Ga5Al2As7 (I-4m2)

Ga5Al2As7 was modelled from Ga5Al2Sb7 (I-4m2; itself made from GaSb by substitution) by replacing Sb by As.

How was it computed?
Our DFT code relaxed the cell in r2SCAN, with our DFT code's soft PAW datasets, plane waves to 500 eV, Gaussian smearing of 0.1 eV. That geometry also served for the hybrid HSE06 (our DFT code).

Computing times, on virtual CPUs of a shared AMD EPYC server
Method | k-points | One run
r2SCAN (our DFT code) | 6×6×6 | 3.2 min on 1 CPU
HISS (our DFT code) | 3×3×3 | 81 s on 2 CPUs
HSE06 (our DFT code) | 6×6×6 | 79 s on 16 CPUs
One run is the wall time to compute the 14-atom cell from scratch, at fixed geometry with those k-points, plus any analysis of its bands, orbitals and charges, which differs between methods.

For the thermal conductivity, force constants were fitted to randomly displaced supercells, with k-meshes of their own, for the phonons' Boltzmann equation with three-phonon, four-phonon and isotope scattering. The crystal is perfect, ordered and at its 0 K volume, and conduction and scattering by electrons are left out. With r2SCAN or PBEsol, half of about 90 measured crystals came within a fifth and nine in ten within a factor of 2, not counting the softest and most anharmonic, for which no value is given. A random alloy can conduct several times less than an ordered one, and tens of times less if its masses differ widely. A learned potential lacks long-range dipole forces, and is typically 10 to 25% from DFT.

Where are the atoms?
data_Ga5Al2As7
_symmetry_space_group_name_H-M 'I-4m2'
_symmetry_Int_Tables_number 119
_cell_length_a 4.013
_cell_length_b 4.013
_cell_length_c 39.621
_cell_angle_alpha 90
_cell_angle_beta 90
_cell_angle_gamma 90
loop_
_atom_site_label
_atom_site_fract_x
_atom_site_fract_y
_atom_site_fract_z
Al1 0 0 0.2858
Ga1 0 0 0.1427
Ga2 0 0 0.4287
Ga3 0 0 0
As1 0 0.5 0.1785
As2 0.5 0 0.25
As3 0.5 0 0.107
As4 0 0.5 0.0357

What does the calculation predict?
Method | Band gap (eV) | Formation energy (eV/atom) | Volume per atom (Å³) | Mean lattice thermal conductivity at 300 K (W/(m K))
r2SCAN | 1.32 | −0.507 | 22.79 | 31.3
HSE06 | 1.69 | n/a | n/a | n/a

In r2SCAN the gap is direct; the valence edge is mainly As p; the conduction edge is mainly Ga s and As s. Local-orbital LDA in the program CP2K disagrees on the band gap, giving 0.64 eV. PBEsol in our DFT code disagrees on the band gap, giving 0.77 eV.

What has been measured?
The measured band gap is 1.81 eV (Liu et al., 2024; one of 2 reports; on samples of about this composition whose sites are disordered), while HSE06 gives 1.69 eV.

What is known of its stability?
At 0 K, r2SCAN finds no imaginary vibration at the zone centre.